Relaxed structures: CO2

Hydrostatic pressure was applied to CO2. The atoms and the lattice relaxed at each pressure.

CO2 (Pbcn), at 1.5 GPa, relaxed in HSE06+D3 (VASP) (doubtful: two programs disagree under rVV10):
{"group": "Pbcn", "cell": {"a": 4.645, "b": 6.13, "c": 5.705}, "sites": [["C", "4c", 0, 0.354, 0.75], ["O", "8d", 0.2091, 0.355, 0.8616]]}

CO2 (Pbcn), at 1.5 GPa, relaxed in r2SCAN+D3(BJ)-ATM (our DFT code):
{"group": "Pbcn", "cell": {"a": 4.599, "b": 5.995, "c": 5.542}, "sites": [["C", "4c", 0, 0.3568, 0.75], ["O", "8d", 0.2116, 0.3578, 0.8638]]}

CO2 (Pbcn), at 3 GPa, relaxed in r2SCAN+D3(BJ)-ATM (our DFT code):
{"group": "Pbcn", "cell": {"a": 4.494, "b": 5.846, "c": 5.431}, "sites": [["C", "4c", 0, 0.3587, 0.75], ["O", "8d", 0.217, 0.3599, 0.8651]]}

CO2 (Pbcn), at 4.5 GPa, relaxed in r2SCAN+D3(BJ)-ATM (our DFT code):
{"group": "Pbcn", "cell": {"a": 4.423, "b": 5.741, "c": 5.348}, "sites": [["C", "4c", 0, 0.3599, 0.75], ["O", "8d", 0.2207, 0.3613, 0.8663]]}

CO2 (Pbcn), at 4.5 GPa, relaxed in LDA (CP2K):
{"group": "Pbcn", "cell": {"a": 4.334, "b": 5.622, "c": 5.195}, "sites": [["C", "4c", 0, 0.36, 0.75], ["O", "8d", 0.2258, 0.3618, 0.8714]]}

CO2 (Pbcn), at 6 GPa, relaxed in HSE06+D3 (VASP):
{"group": "Pbcn", "cell": {"a": 4.39, "b": 5.753, "c": 5.345}, "sites": [["C", "4c", 0, 0.3595, 0.75], ["O", "8d", 0.2223, 0.3612, 0.8669]]}

CO2 (Pbcn), at 6 GPa, relaxed in rVV10 (our DFT code):
{"group": "Pbcn", "cell": {"a": 4.372, "b": 5.666, "c": 5.321}, "sites": [["C", "4c", 0, 0.3605, 0.75], ["O", "8d", 0.2259, 0.3623, 0.8675]]}

CO2 (Pbcn), at 6 GPa, relaxed in r2SCAN+D3(BJ)-ATM (our DFT code):
{"group": "Pbcn", "cell": {"a": 4.369, "b": 5.659, "c": 5.282}, "sites": [["C", "4c", 0, 0.3608, 0.75], ["O", "8d", 0.2236, 0.3624, 0.8674]]}

CO2 (Pbcn), at 6 GPa, relaxed in LDA (CP2K):
{"group": "Pbcn", "cell": {"a": 4.288, "b": 5.554, "c": 5.139}, "sites": [["C", "4c", 0, 0.3609, 0.75], ["O", "8d", 0.2283, 0.363, 0.8723]]}
